Relaxed structures: HfNb3Mo2N6

The amount of O in HfNb3Mo2N6 was varied, by putting it in place of one N atom (site 5 of 6) in cells of 48 and 12 atoms. In each cell the atoms and the lattice relaxed.

HfNb3Mo2N6 (P3m1), relaxed in PBEsol+U (VASP):
{"group": "P3m1", "cell": {"a": 2.973, "c": 16.534}, "sites": [["Hf", "1a", 0, 0, 0.4166], ["Mo", "1a", 0, 0, 0.7501], ["Mo", "1c", "2/3", "1/3", 0.2505], ["N", "1b", "1/3", "2/3", 0.1674], ["N", "1b", "1/3", "2/3", 0.3296], ["N", "1b", "1/3", "2/3", 0.5023], ["N", "1b", "1/3", "2/3", 0.6693], ["N", "1b", "1/3", "2/3", 0.8311], ["N", "1b", "1/3", "2/3", 0.9996], ["Nb", "1a", 0, 0, 0.0837], ["Nb", "1c", "2/3", "1/3", 0.5839], ["Nb", "1c", "2/3", "1/3", 0.9159]]}

HfNb3Mo2N6 (P3m1), relaxed in MS2 (VASP):
{"group": "P3m1", "cell": {"a": 2.965, "c": 16.559}, "sites": [["Hf", "1a", 0, 0, 0.4169], ["Mo", "1a", 0, 0, 0.7504], ["Mo", "1c", "2/3", "1/3", 0.2502], ["N", "1b", "1/3", "2/3", 0.1668], ["N", "1b", "1/3", "2/3", 0.3284], ["N", "1b", "1/3", "2/3", 0.5032], ["N", "1b", "1/3", "2/3", 0.6696], ["N", "1b", "1/3", "2/3", 0.8314], ["N", "1b", "1/3", "2/3", 0.9995], ["Nb", "1a", 0, 0, 0.0833], ["Nb", "1c", "2/3", "1/3", 0.5843], ["Nb", "1c", "2/3", "1/3", 0.916]]}

HfNb3Mo2N6 (P3m1), relaxed in HISS (our DFT code):
{"group": "P3m1", "cell": {"a": 2.937, "c": 16.563}, "sites": [["Hf", "1a", 0, 0, 0.4168], ["Mo", "1a", 0, 0, 0.7508], ["Mo", "1c", "2/3", "1/3", 0.249], ["N", "1b", "1/3", "2/3", 0.1676], ["N", "1b", "1/3", "2/3", 0.3245], ["N", "1b", "1/3", "2/3", 0.5051], ["N", "1b", "1/3", "2/3", 0.6714], ["N", "1b", "1/3", "2/3", 0.8311], ["N", "1b", "1/3", "2/3", 0.9993], ["Nb", "1a", 0, 0, 0.0829], ["Nb", "1c", "2/3", "1/3", 0.5855], ["Nb", "1c", "2/3", "1/3", 0.9159]]}

HfNb3Mo2N6 (P3m1), relaxed in HSE06 (our DFT code):
{"group": "P3m1", "cell": {"a": 2.948, "c": 16.574}, "sites": [["Hf", "1a", 0, 0, 0.4169], ["Mo", "1a", 0, 0, 0.7509], ["Mo", "1c", "2/3", "1/3", 0.2492], ["N", "1b", "1/3", "2/3", 0.1669], ["N", "1b", "1/3", "2/3", 0.3249], ["N", "1b", "1/3", "2/3", 0.5051], ["N", "1b", "1/3", "2/3", 0.6711], ["N", "1b", "1/3", "2/3", 0.8315], ["N", "1b", "1/3", "2/3", 0.9993], ["Nb", "1a", 0, 0, 0.0828], ["Nb", "1c", "2/3", "1/3", 0.5855], ["Nb", "1c", "2/3", "1/3", 0.9159]]}

O substituting for N (site 5 of 6) in HfNb3Mo2N6 (P3m1), 4.17% O, relaxed in r2SCAN (our DFT code):
{"group": "P3m1", "cell": {"a": 5.945, "c": 16.678}, "sites": [["Hf", "1b", "1/3", "2/3", 0.4152], ["Hf", "3d", 0.332, 0.166, 0.4173], ["Mo", "1b", "1/3", "2/3", 0.7503], ["Mo", "1c", "2/3", "1/3", 0.2485], ["Mo", "3d", 0.1768, 0.3536, 0.2552], ["Mo", "3d", 0.3334, 0.1667, 0.7502], ["N", "1a", 0, 0, 0.3243], ["N", "1a", 0, 0, 0.5045], ["N", "1a", 0, 0, 0.6703], ["N", "1a", 0, 0, 0.8306], ["N", "1a", 0, 0, 0.9985], ["N", "3d", 0, 0.5, 0.8306], ["N", "3d", 0.0001, 0.5, 0.5039], ["N", "3d", 0.0002, 0.5001, 0.9989], ["N", "3d", 0.0002, 0.5001, 0.6702], ["N", "3d", 0.5004, 0.0007, 0.1674], ["N", "3d", 0.5067, 0.0134, 0.3298], ["Nb", "1b", "1/3", "2/3", 0.0839], ["Nb", "1c", "2/3", "1/3", 0.5846], ["Nb", "1c", "2/3", "1/3", 0.9153], ["Nb", "3d", 0.1667, 0.3334, 0.9154], ["Nb", "3d", 0.1668, 0.3336, 0.5847], ["Nb", "3d", 0.3364, 0.1682, 0.0817], ["O", "1a", 0, 0, 0.1586]]}

O substituting for N (site 5 of 6) in HfNb3Mo2N6 (P3m1), 4.17% O, relaxed in PBEsol (our DFT code):
{"group": "P3m1", "cell": {"a": 5.926, "c": 16.456}, "sites": [["Hf", "1b", "1/3", "2/3", 0.4151], ["Hf", "3d", 0.332, 0.166, 0.4173], ["Mo", "1b", "1/3", "2/3", 0.7506], ["Mo", "1c", "2/3", "1/3", 0.2481], ["Mo", "3d", 0.175, 0.35, 0.2553], ["Mo", "3d", 0.3336, 0.1668, 0.7504], ["N", "1a", 0, 0, 0.3245], ["N", "1a", 0, 0, 0.5048], ["N", "1a", 0, 0, 0.6703], ["N", "1a", 0, 0, 0.8309], ["N", "1a", 0, 0, 0.9982], ["N", "3d", 0.0002, 0.5001, 0.5042], ["N", "3d", 0.0004, 0.5002, 0.6702], ["N", "3d", 0.0006, 0.5003, 0.9988], ["N", "3d", 0.0008, 0.5004, 0.1676], ["N", "3d", 0.5, 0, 0.8309], ["N", "3d", 0.506, 0.012, 0.3292], ["Nb", "1b", "1/3", "2/3", 0.0839], ["Nb", "1c", "2/3", "1/3", 0.5848], ["Nb", "1c", "2/3", "1/3", 0.9154], ["Nb", "3d", 0.1667, 0.3334, 0.9153], ["Nb", "3d", 0.1668, 0.3336, 0.585], ["Nb", "3d", 0.3366, 0.1683, 0.0814], ["O", "1a", 0, 0, 0.1567]]}

O substituting for N (site 5 of 6) in HfNb3Mo2N6 (P3m1), 4.17% O, relaxed in HSE06 (our DFT code):
{"group": "P3m1", "cell": {"a": 5.914, "c": 16.55}, "sites": [["Hf", "1b", "1/3", "2/3", 0.4139], ["Hf", "3d", 0.3324, 0.1662, 0.4173], ["Mo", "1b", "1/3", "2/3", 0.7504], ["Mo", "1c", "2/3", "1/3", 0.2483], ["Mo", "3d", 0.1806, 0.3611, 0.2549], ["Mo", "3d", 0.3329, 0.1664, 0.7504], ["N", "1a", 0, 0, 0.3238], ["N", "1a", 0, 0, 0.5051], ["N", "1a", 0, 0, 0.6707], ["N", "1a", 0, 0, 0.8305], ["N", "1a", 0, 0, 0.9987], ["N", "3d", 0, 0.5, 0.8304], ["N", "3d", 0.0001, 0.5001, 0.6706], ["N", "3d", 0.0004, 0.5002, 0.9988], ["N", "3d", 0.0006, 0.5003, 0.5043], ["N", "3d", 0.5017, 0.0034, 0.1661], ["N", "3d", 0.5096, 0.0192, 0.3299], ["Nb", "1b", "1/3", "2/3", 0.084], ["Nb", "1c", "2/3", "1/3", 0.5849], ["Nb", "1c", "2/3", "1/3", 0.9152], ["Nb", "3d", 0.1667, 0.3333, 0.9154], ["Nb", "3d", 0.1669, 0.3337, 0.585], ["Nb", "3d", 0.3365, 0.1683, 0.0817], ["O", "1a", 0, 0, 0.1601]]}

O substituting for N (site 5 of 6) in HfNb3Mo2N6 (P3m1), 16.7% O, relaxed in r2SCAN (our DFT code) (doubtful: the result may have an error that comes from the set-up or the analysis):
12
Lattice="1.4809 -2.5649 0 -2.9617 0 0 0 0 -17.2916" pbc="T T T"
N -1.481 -0.855 -17.097
Nb 0 -1.71 -15.711
N -1.481 -0.855 -14.288
Mo 0 0 -12.95
N -1.481 -0.855 -11.604
Nb 0 -1.71 -10.182
N -1.481 -0.855 -8.834
Hf 0 0 -7.377
N -1.481 -0.855 -5.941
Mo 0 -1.71 -4.71
O -1.481 -0.855 -2.489
Nb 0 0 -1.212

O substituting for N (site 5 of 6) in HfNb3Mo2N6 (P3m1), 16.7% O, relaxed in PBEsol (our DFT code) (doubtful: the result may have an error that comes from the set-up or the analysis):
12
Lattice="1.4766 -2.5576 0 -2.9532 0 0 0 0 -17.0159" pbc="T T T"
N -1.477 -0.853 -16.837
Nb 0 -1.705 -15.464
N -1.477 -0.853 -14.07
Mo 0 0 -12.746
N -1.477 -0.853 -11.416
Nb 0 -1.705 -10.018
N -1.477 -0.853 -8.69
Hf 0 0 -7.244
N -1.477 -0.853 -5.817
Mo 0 -1.705 -4.619
O -1.477 -0.853 -2.481
Nb 0 0 -1.202

O substituting for N (site 5 of 6) in HfNb3Mo2N6 (P3m1), 16.7% O, relaxed in PBEsol+U (VASP) (doubtful: the result may have an error that comes from the set-up or the analysis):
12
Lattice="1.4823 -2.5673 0 -2.9645 0 0 0 0 -17.1128" pbc="T T T"
N -1.482 -0.856 -16.949
Nb 0 -1.712 -15.559
N -1.482 -0.856 -14.149
Mo 0 0 -12.808
N -1.482 -0.856 -11.469
Nb 0 -1.712 -10.056
N -1.482 -0.856 -8.706
Hf 0 0 -7.274
N -1.482 -0.856 -5.867
Mo 0 -1.712 -4.637
O -1.482 -0.856 -2.534
Nb 0 0 -1.226

O substituting for N (site 5 of 6) in HfNb3Mo2N6 (P3m1), 16.7% O, relaxed in MS2 (VASP) (doubtful: the result may have an error that comes from the set-up or the analysis):
12
Lattice="1.479 -2.5617 0 -2.958 0 0 0 0 -17.1793" pbc="T T T"
N -1.479 -0.854 -16.993
Nb 0 -1.708 -15.612
N -1.479 -0.854 -14.201
Mo 0 0 -12.862
N -1.479 -0.854 -11.519
Nb 0 -1.708 -10.108
N -1.479 -0.854 -8.763
Hf 0 0 -7.322
N -1.479 -0.854 -5.91
Mo 0 -1.708 -4.676
O -1.479 -0.854 -2.49
Nb 0 0 -1.209

O substituting for N (site 5 of 6) in HfNb3Mo2N6 (P3m1), 16.7% O, relaxed in HISS (our DFT code) (doubtful: the result may have an error that comes from the set-up or the analysis):
12
Lattice="1.467 -2.5409 0 -2.934 0 0 0 0 -17.2636" pbc="T T T"
N -1.467 -0.847 -17.031
Nb 0 -1.694 -15.668
N -1.467 -0.847 -14.244
Mo 0 0 -12.926
N -1.467 -0.847 -11.602
Nb 0 -1.694 -10.185
N -1.467 -0.847 -8.851
Hf 0 0 -7.393
N -1.467 -0.847 -5.97
Mo 0 -1.694 -4.748
O -1.467 -0.847 -2.42
Nb 0 0 -1.175

O substituting for N (site 5 of 6) in HfNb3Mo2N6 (P3m1), 16.7% O, relaxed in HSE06 (our DFT code) (doubtful: the result may have an error that comes from the set-up or the analysis):
12
Lattice="1.4729 -2.5511 0 -2.9457 0 0 0 0 -17.2533" pbc="T T T"
N -1.473 -0.85 -17.029
Nb 0 -1.701 -15.662
N -1.473 -0.85 -14.245
Mo 0 0 -12.92
N -1.473 -0.85 -11.587
Nb 0 -1.701 -10.176
N -1.473 -0.85 -8.842
Hf 0 0 -7.38
N -1.473 -0.85 -5.952
Mo 0 -1.701 -4.741
O -1.473 -0.85 -2.433
Nb 0 0 -1.18
